Relaxed structures: BaUTe4

Films of BaUTe4 with (100) faces were cut to different thicknesses. Each has the bulk's composition, and bare surfaces. Indices refer to the conventional cell of the ordered crystal (C2/m). The in-plane lattice was held at the bulk's, and all atoms relaxed.

The (100) surface of BaUTe4 (C2/m), 6.1 Å film, spin-polarized, relaxed in PBEsol:
12
Lattice="10.2284 0 0 0 6.2454 0 0 0 16.5269" pbc="T T F"
Te 3.915 1.549 6.421
Te 3.915 4.697 6.421
Te 8.583 0 6.462
Ba 6.948 3.123 6.948
U 1.448 0 7.13
Te 0.914 3.123 7.19
Te 9.312 3.123 9.337
U 8.778 0 9.397
Ba 3.278 3.123 9.579
Te 1.643 0 10.065
Te 6.311 1.549 10.106
Te 6.311 4.697 10.106

The (100) surface of BaUTe4 (C2/m), 18.4 Å film, spin-polarized, relaxed in PBEsol:
36
Lattice="10.2284 0 0 0 6.2454 0 0 0 28.8071" pbc="T T F"
Te 3.915 1.568 6.339
Te 3.915 4.677 6.339
U 1.412 0 6.862
Te 8.578 0 6.943
Te 0.686 3.123 6.898
Ba 7.017 3.123 6.967
Te 9.459 3.123 9.331
Ba 2.981 3.123 9.437
Te 1.636 0 9.795
U 8.715 0 9.981
Te 6.036 1.563 9.986
Te 6.036 4.682 9.986
Te 9.223 1.573 12.604
Te 9.223 4.673 12.604
U 6.516 3.123 12.65
Te 5.715 0 13.134
Te 3.458 3.123 13.081
Ba 2.094 0 13.229
Ba 8.13 0 15.578
Te 4.508 0 15.673
Te 6.766 3.123 15.726
Te 1.001 1.573 16.203
U 3.707 3.123 16.157
Te 1.001 4.673 16.203
U 1.509 0 18.827
Te 4.188 1.563 18.821
Te 4.188 4.682 18.821
Te 8.587 0 19.012
Ba 7.243 3.123 19.37
Te 0.765 3.123 19.476
Ba 3.206 3.123 21.84
Te 1.645 0 21.865
U 8.811 0 21.946
Te 9.537 3.123 21.909
Te 6.309 1.568 22.468
Te 6.309 4.677 22.468
